Relaxed structures: RhCo6Ni2Al3

One point defect at a time was put into RhCo6Ni2Al3: Al vacancy (next to 8 Co, 3 Ni and 1 Rh); N interstitial. The perfect cell has 36 atoms. Its lattice was held, and the atoms relaxed.

A neutral Al vacancy (next to 8 Co, 3 Ni and 1 Rh) in RhCo6Ni2Al3 (Fmmm), 36-atom cell, spin-polarized, relaxed in r2SCAN (doubtful: the cells may differ in a second way, such as a distortion that only some of them made, so their differences needn't come from the stated change):
{"group": "Fmm2", "cell": {"a": 7.82, "b": 14.709, "c": 14.717}, "sites": [["Al", "4a", 0, 0, 0.0159], ["Al", "4a", 0, 0, 0.3544], ["Al", "8c", 0, 0.1664, 0.4956], ["Al", "8c", 0, 0.1678, 0.8258], ["Al", "8c", 0, 0.1698, 0.1557], ["Co", "8b", 0.25, 0.25, 0.0707], ["Co", "8b", 0.25, 0.25, 0.2357], ["Co", "8b", 0.25, 0.25, 0.4072], ["Co", "16e", 0.2453, 0.0816, 0.7524], ["Co", "16e", 0.2481, 0.0829, 0.5909], ["Co", "16e", 0.2495, 0.0844, 0.9261], ["Ni", "4a", 0, 0, 0.1832], ["Ni", "4a", 0, 0, 0.5248], ["Ni", "8c", 0, 0.1585, 0.6617], ["Ni", "8c", 0, 0.1662, 0.9915], ["Rh", "4a", 0, 0, 0.8443], ["Rh", "8c", 0, 0.1641, 0.3242]]}

A neutral Al vacancy (next to 8 Co, 3 Ni and 1 Rh) in RhCo6Ni2Al3 (Fmmm), 36-atom cell, spin-polarized, relaxed in PBEsol (doubtful: it relaxed to a cell whose proportions differ from the given one's by over 8%):
{"group": "Fmm2", "cell": {"a": 7.271, "b": 14.956, "c": 14.986}, "sites": [["Al", "4a", 0, 0, 0.0021], ["Al", "4a", 0, 0, 0.3352], ["Al", "8c", 0, 0.167, 0.5021], ["Al", "8c", 0, 0.1671, 0.8335], ["Al", "8c", 0, 0.1673, 0.1635], ["Co", "8b", 0.25, 0.25, 0.0828], ["Co", "8b", 0.25, 0.25, 0.2459], ["Co", "8b", 0.25, 0.25, 0.4198], ["Co", "16e", 0.2446, 0.0809, 0.7437], ["Co", "16e", 0.2447, 0.0807, 0.5859], ["Co", "16e", 0.2495, 0.0836, 0.9216], ["Ni", "4a", 0, 0, 0.1671], ["Ni", "4a", 0, 0, 0.5046], ["Ni", "8c", 0, 0.1633, 0.6665], ["Ni", "8c", 0, 0.1658, 0.0008], ["Rh", "4a", 0, 0, 0.8294], ["Rh", "8c", 0, 0.1652, 0.3316]]}

A neutral N interstitial in RhCo6Ni2Al3 (Fmmm), 36-atom cell, spin-polarized, relaxed in r2SCAN (doubtful: the cells may differ in a second way, such as a distortion that only some of them made, so their differences needn't come from the stated change):
37
Lattice="0 7.8201 0 7.3543 -3.9101 0 0 3.9101 -7.3583" pbc="T T T"
Rh 2.422 3.869 -7.104
Al 2.422 7.784 -7.144
Co 6.13 1.93 -6.32
Co 6.068 5.84 -6.32
Co 3.759 1.896 -6.053
Co 1.085 9.716 -6.053
Co 1.191 5.858 -5.992
Co 3.653 5.858 -5.992
Ni 7.337 -0.012 -5.049
Ni 4.861 3.898 -5.049
Al 7.285 3.873 -4.989
Al 4.913 7.783 -4.989
N 2.422 1.946 -4.758
Ni 2.422 7.868 -4.716
Al 2.422 3.952 -4.606
Co 6.119 1.944 -3.908
Co 6.079 5.854 -3.908
Co 1.197 5.887 -3.58
Co 3.647 5.887 -3.58
Co 1.087 1.943 -3.462
Co 3.757 1.943 -3.462
Al 7.328 0.019 -2.63
Al 4.87 3.929 -2.63
Ni 4.882 -0.032 -2.545
Ni 7.316 3.878 -2.545
Al 2.422 -0.002 -2.243
Ni 2.422 3.891 -2.199
Co 6.118 -1.971 -1.492
Co 6.08 1.939 -1.492
Co 1.189 5.865 -1.185
Co 3.655 5.865 -1.185
Co 1.184 1.921 -1.124
Co 3.66 1.921 -1.124
Al 4.865 -0.042 -0.125
Rh 7.328 -0.002 -0.146
Rh 4.871 3.908 -0.146
Al 7.334 3.868 -0.125

A neutral N interstitial in RhCo6Ni2Al3 (Fmmm), 36-atom cell, spin-polarized, relaxed in PBEsol (doubtful: it relaxed to a cell whose proportions differ from the given one's by over 8%):
37
Lattice="0 7.2709 0 7.4778 -3.6354 0 0 3.6354 -7.493" pbc="T T T"
Al 4.949 3.622 -7.485
Al 7.455 7.257 -7.485
Co 3.749 1.801 -6.251
Co 1.176 9.072 -6.251
Co 6.205 1.799 -6.195
Co 6.198 5.434 -6.195
Co 1.194 5.459 -6.214
Co 3.732 5.459 -6.214
Al 4.983 -0.017 -4.955
Ni 7.432 -0.001 -5.001
N 2.463 1.752 -4.979
Ni 4.971 3.634 -5.001
Al 7.42 3.619 -4.955
Al 2.463 3.77 -4.951
Ni 2.463 7.168 -4.992
Co 1.178 1.79 -3.699
Co 3.747 1.79 -3.699
Co 6.209 1.799 -3.747
Co 6.194 5.435 -3.747
Co 1.192 5.458 -3.723
Co 3.733 5.458 -3.723
Al 7.458 -0.018 -2.55
Al 4.945 3.618 -2.55
Ni 4.969 -0.015 -2.479
Ni 2.463 3.634 -2.474
Ni 7.434 3.62 -2.479
Al 2.463 7.245 -2.505
Co 6.199 -1.83 -1.314
Co 1.214 1.802 -1.283
Co 3.712 1.802 -1.283
Co 6.204 1.806 -1.314
Co 1.213 5.437 -1.289
Co 3.712 5.437 -1.289
Rh 2.463 0.005 -0.012
Rh 7.429 -0.021 -0.019
Al 2.463 3.614 -0.022
Rh 4.974 3.615 -0.019
